Crystal record: BaSeWO6 (P3)

BaSeWO6 was derived from BaTeWO6 (P3) by replacing Te by Se.

PBEsol: plane-wave DFT (our DFT code), gave the structure
HSE06: hybrid DFT (our DFT code), at the PBEsol geometry
PET-OMAD-S+D3(BJ): machine-learned potential, relaxed for itself
r2SCAN: meta-GGA DFT (our DFT code), relaxed for itself

Computing times, on virtual CPUs of a shared AMD EPYC server
Method | k-points | One run
PBEsol (our DFT code) | 6×6×5 | 37 s on 1 CPU
r2SCAN (our DFT code) | 6×6×5 | 37 s on 1 CPU
MS0 (VASP) | 6×6×5 | not given
HSE06 (our DFT code) | 3×3×3 | 50 s on 1 CPU
RS-DDH (our DFT code) | 3×3×3 | 45 s on 1 CPU
HSE06+BSE (VASP) | 6×6×5 | not given
PET-OMAD-S+D3(BJ) | n/a | under 1 s on 1 CPU
One run is the wall time to compute the 9-atom cell from scratch, at fixed geometry with those k-points, plus any analysis of its bands, orbitals and charges, which differs between methods. One run of RS-DDH (our DFT code) leaves out the run for its permittivity. The time of a method with +BSE in its name includes its semilocal bands and screening, but not the run whose gap it borrows.

Spin-orbit coupling is left out of the properties listed below, though the crystal holds W.

{"space_group": "P3 (No. 143)", "abc_angstrom": [5.435, 5.435, 5.501], "angles": [90, 90, 120], "sites": [["O", "3d", 0.5471, 0.009, 0.2407], ["O", "3d", 0.0772, 0.3491, 0.6561], ["Se", "1c", 0.6667, 0.3333, 0.3946], ["Ba", "1a", 0, 0, 0.0121], ["W", "1b", 0.3333, 0.6667, 0.5125]]}

W has 6 O at 1.77 to 2.21 Å; Se has 3 O at 1.76 Å.

At 0 K, PBEsol finds no imaginary vibration at the zone centre.

Property | PBEsol | HSE06 | PET-OMAD-S+D3(BJ) | r2SCAN
Band gap (eV) | 3.36 | 4.68 | n/a | 3.67
Formation energy (eV/atom) | −2.044 | n/a | n/a | −2.131
Volume per atom (Å³) | 15.64 | n/a | 15.11 | 15.95
Mean static permittivity | 17.5 | n/a | n/a | 15.9
Bulk modulus (GPa) | 51 | n/a | 50 | 49
Harmonic-mean electron mass (m_e) | 2.655 | n/a | n/a | 1.244

In PBEsol the gap is indirect; the valence edge is mainly O p; the conduction edge is mainly W d and O p. In VASP, PBEsol gives a harmonic-mean electron mass of 4.047 m_e. Excitons were added by the Bethe-Salpeter equation (HSE06+BSE, in VASP), on PBEsol bands moved rigidly to the gap of HSE06. In tests, such excitons' binding energies lay up to 35% above those of published calculations. The ions are held still. In a polar crystal their screening weakens the real binding, at times severalfold if it is well under 1 eV. The equation's k-mesh and limited bands can put its refractive index 5% off, or 10% near the absorption edge. HSE06's gap is often 1 to 3 eV too narrow in a wide-gap crystal, and about 1 eV in a thin film, which puts the excitons too low by as much, and an index up to 15% too high. In HSE06+BSE, the lowest direct exciton's binding energy is 1.57 eV, the lowest bright exciton's energy is 3.67 eV and the mean refractive index at 589 nm is 2.11. The binding energy counts from the smallest direct gap, and that exciton is dark or weak.